Relaxed structures: CdHgTe2

The amount of In in CdHgTe2 was varied, by putting it in place of one Cd atom in cells of 32 and 16 atoms. In each cell the atoms and the lattice relaxed.

CdHgTe2 (P-4m2), relaxed in PBE (CP2K):
{"group": "P-4m2", "cell": {"a": 4.719, "c": 6.652}, "sites": [["Cd", "1c", 0.5, 0.5, 0.5], ["Hg", "1a", 0, 0, 0], ["Te", "2g", 0, 0.5, 0.7477]]}

In substituting for Cd in CdHgTe2 (P-4m2), 12.5% In, relaxed in r2SCAN (VASP):
{"group": "I-42m", "cell": {"a": 13.179, "c": 13.176}, "sites": [["Cd", "2a", 0, 0, 0], ["Cd", "4c", 0, 0.5, 0], ["Cd", "8i", 0.2495, 0.2495, 0.4984], ["Hg", "16j", 0.0035, 0.2518, 0.2481], ["In", "2b", 0, 0, 0.5], ["Te", "8i", 0.125, 0.125, 0.6259], ["Te", "8i", 0.1257, 0.1257, 0.1226], ["Te", "16j", 0.1246, 0.3747, 0.8761]]}

In substituting for Cd in CdHgTe2 (P-4m2), 12.5% In, relaxed in PBEsol (VASP):
{"group": "I-42m", "cell": {"a": 13.05, "c": 13.051}, "sites": [["Cd", "2a", 0, 0, 0], ["Cd", "4c", 0, 0.5, 0], ["Cd", "8i", 0.2497, 0.2497, 0.4981], ["Hg", "16j", 0.0033, 0.2515, 0.2484], ["In", "2b", 0, 0, 0.5], ["Te", "8i", 0.1256, 0.1256, 0.6264], ["Te", "8i", 0.1257, 0.1257, 0.1227], ["Te", "16j", 0.1245, 0.3747, 0.876]]}

In substituting for Cd in CdHgTe2 (P-4m2), 12.5% In, relaxed in PBE (CP2K):
{"group": "I-42m", "cell": {"a": 13.366, "c": 13.376}, "sites": [["Cd", "2a", 0, 0, 0], ["Cd", "4c", 0, 0.5, 0], ["Cd", "8i", 0.2497, 0.2497, 0.498], ["Hg", "16j", 0.0035, 0.2515, 0.2484], ["In", "2b", 0, 0, 0.5], ["Te", "8i", 0.1253, 0.1253, 0.6254], ["Te", "8i", 0.1257, 0.1257, 0.122], ["Te", "16j", 0.1245, 0.3746, 0.8766]]}

In substituting for Cd in CdHgTe2 (P-4m2), 25% In, relaxed in r2SCAN (VASP):
{"group": "I-4m2", "cell": {"a": 9.356, "c": 13.237}, "sites": [["Cd", "2c", 0, 0.5, 0.25], ["Cd", "4e", 0, 0, 0.2493], ["Hg", "8g", 0.245, 0.245, 0], ["In", "2d", 0, 0.5, 0.75], ["Te", "8i", 0, 0.2492, 0.6237], ["Te", "8i", 0, 0.25, 0.1276]]}

In substituting for Cd in CdHgTe2 (P-4m2), 25% In, relaxed in PBEsol (VASP):
{"group": "I-4m2", "cell": {"a": 9.265, "c": 13.104}, "sites": [["Cd", "2c", 0, 0.5, 0.25], ["Cd", "4e", 0, 0, 0.2489], ["Hg", "8g", 0.2452, 0.2452, 0], ["In", "2d", 0, 0.5, 0.75], ["Te", "8i", 0, 0.2477, 0.6231], ["Te", "8i", 0, 0.2502, 0.1274]]}

In substituting for Cd in CdHgTe2 (P-4m2), 25% In, relaxed in PBE (CP2K):
{"group": "I-4m2", "cell": {"a": 9.488, "c": 13.437}, "sites": [["Cd", "2c", 0, 0.5, 0.25], ["Cd", "4e", 0, 0, 0.2487], ["Hg", "8g", 0.2456, 0.2456, 0], ["In", "2d", 0, 0.5, 0.75], ["Te", "8i", 0, 0.2482, 0.6243], ["Te", "8i", 0, 0.2502, 0.1278]]}
